Computed properties of Pb2Hg2S3Se (R-3m)

Pb2Hg2S3Se was modelled from Pb2Cd2S3Se (R-3m; itself made from Pb4S3Se by substitution) by replacing Cd by Hg.

Our DFT code relaxed the cell in r2SCAN, with our DFT code's soft PAW datasets, plane waves to 500 eV, Gaussian smearing of 0.1 eV. A copy was also relaxed with PBEsol (our DFT code) and the machine-learned potential PET-OMAD-S.

Computing times, on virtual CPUs of a shared AMD EPYC server
Method | k-points | One run
r2SCAN (our DFT code) | 11×11×11 | 2.6 min on 1 CPU
PBEsol (our DFT code) | 11×11×11 | 2.4 min on 1 CPU
mBEEF (VASP) | 11×11×11 | not given
r2SCAN+rVV10 (VASP) | 11×11×11 | not given
HSE06 (our DFT code) | 10×10×10 | 49 s on 16 CPUs
PET-OMAD-S | n/a | under 1 s on 1 CPU
One run is the wall time to compute the 8-atom cell from scratch, at fixed geometry with those k-points, plus any analysis of its bands, orbitals and charges, which differs between methods.

A machine-learned potential finds that this structure, once disturbed, distorts and gains at least 99 meV per atom. The formation energy's elemental references include the S8 molecule. The density of states is a broadened average over interpolated bands, and can be 20% or more from the value at the Fermi level itself.

The crystal is trigonal (R-3m). Its primitive cell in JSON:
{"lattice_angstrom": [[-3.5554, 0.0, 2.0527], [3.5554, 0.0, 2.0527], [1.1851, 13.2834, -2.0527]], "species": ["S", "S", "S", "Se", "Hg", "Hg", "Pb", "Pb"], "fractional": [[0.4846, 0.2423, 0.7269], [0.0, 0.5, 0.5], [0.5154, 0.7577, 0.2731], [0.0, 0.0, 0.0], [0.7418, 0.8709, 0.6127], [0.2582, 0.1291, 0.3873], [0.7622, 0.3811, 0.1434], [0.2378, 0.6189, 0.8566]]}

Property | Method and value
Formation energy (eV/atom) | r2SCAN gives −0.370, PBEsol gives −0.303, PET-OMAD-S gives −0.288
Volume per atom (Å³) | r2SCAN gives 24.24, PBEsol gives 23.36, PET-OMAD-S gives 23.38
Bulk modulus (GPa) | PET-OMAD-S gives 63
Density of states at E_F (states/eV per atom) | r2SCAN gives 0.05, PBEsol gives 0.10

It has no band gap in r2SCAN.

At 0 K, r2SCAN finds it unstable, with imaginary vibration at the zone centre (down to 92i cm⁻¹).